Relaxed structures: Pt4Au

The outermost plane of Pt on both faces of a (101) film of Pt4Au was replaced by Ni, Cu or Pd. The film has 15 atoms in its cell. They relaxed, at the in-plane lattice that an earlier step gave it.

A (101) film of Pt4Au, about 10 Å thick ({531} on the underlying cubic axes), relaxed in PBEsol:
15
Lattice="4.8437 0 0 -0.796 4.7778 0 0 0 22.3054" pbc="T T F"
Pt 1.613 0.933 6.745
Pt 3.202 4.675 7.264
Au 0.76 3.267 7.621
Pt 3.242 2.217 8.445
Pt 0.766 0.933 9.222
Pt 2.368 4.523 9.835
Pt -0.05 3.304 10.479
Au 2.388 2.08 11.153
Pt -0.017 0.857 11.827
Pt 1.612 4.415 12.47
Pt 4.01 3.227 13.083
Pt 1.534 1.944 13.861
Au 4.016 0.894 14.684
Pt 0.778 4.264 15.042
Pt 3.163 3.228 15.561

A (101) film of Pt4Au, about 10 Å thick ({531} on the underlying cubic axes), with Ni for the outermost Pt, spin-polarized, relaxed in PBEsol:
15
Lattice="4.8437 0 0 -0.796 4.7778 0 0 0 21.8163" pbc="T T F"
Ni 1.673 0.86 6.716
Pt 3.223 4.634 7.08
Au 0.805 3.22 7.294
Pt 3.257 2.188 8.16
Pt 0.764 0.962 8.966
Pt 2.353 4.527 9.594
Pt -0.054 3.32 10.211
Au 2.388 2.08 10.908
Pt -0.013 0.841 11.606
Pt 1.627 4.412 12.222
Pt 4.013 3.199 12.85
Pt 1.519 1.973 13.657
Au 3.971 0.941 14.523
Pt 0.758 4.305 14.736
Ni 3.104 3.3 15.1

A (101) film of Pt4Au, about 10 Å thick ({531} on the underlying cubic axes), with Cu for the outermost Pt, relaxed in PBEsol:
15
Lattice="4.8437 0 0 -0.796 4.7778 0 0 0 21.8163" pbc="T T F"
Cu 1.683 0.845 6.627
Pt 3.242 4.565 7.1
Au 0.833 3.206 7.328
Pt 3.274 2.139 8.164
Pt 0.769 0.94 8.964
Pt 2.363 4.522 9.599
Pt -0.053 3.302 10.21
Au 2.388 2.08 10.908
Pt -0.015 0.859 11.606
Pt 1.617 4.416 12.217
Pt 4.007 3.221 12.853
Pt 1.502 2.022 13.653
Au 3.943 0.954 14.488
Pt 0.738 4.374 14.716
Cu 3.093 3.316 15.19

A (101) film of Pt4Au, about 10 Å thick ({531} on the underlying cubic axes), with Pd for the outermost Pt, relaxed in PBEsol:
15
Lattice="4.8437 0 0 -0.796 4.7778 0 0 0 21.8163" pbc="T T F"
Pd 1.613 0.952 6.435
Pt 3.204 4.597 7.084
Au 0.791 3.286 7.423
Pt 3.27 2.163 8.197
Pt 0.795 0.922 8.953
Pt 2.382 4.522 9.609
Pt -0.05 3.294 10.233
Au 2.388 2.08 10.908
Pt -0.018 0.866 11.583
Pt 1.598 4.417 12.207
Pt 3.982 3.239 12.863
Pt 1.506 1.997 13.62
Au 3.985 0.874 14.394
Pt 0.777 4.341 14.732
Pd 3.164 3.209 15.382
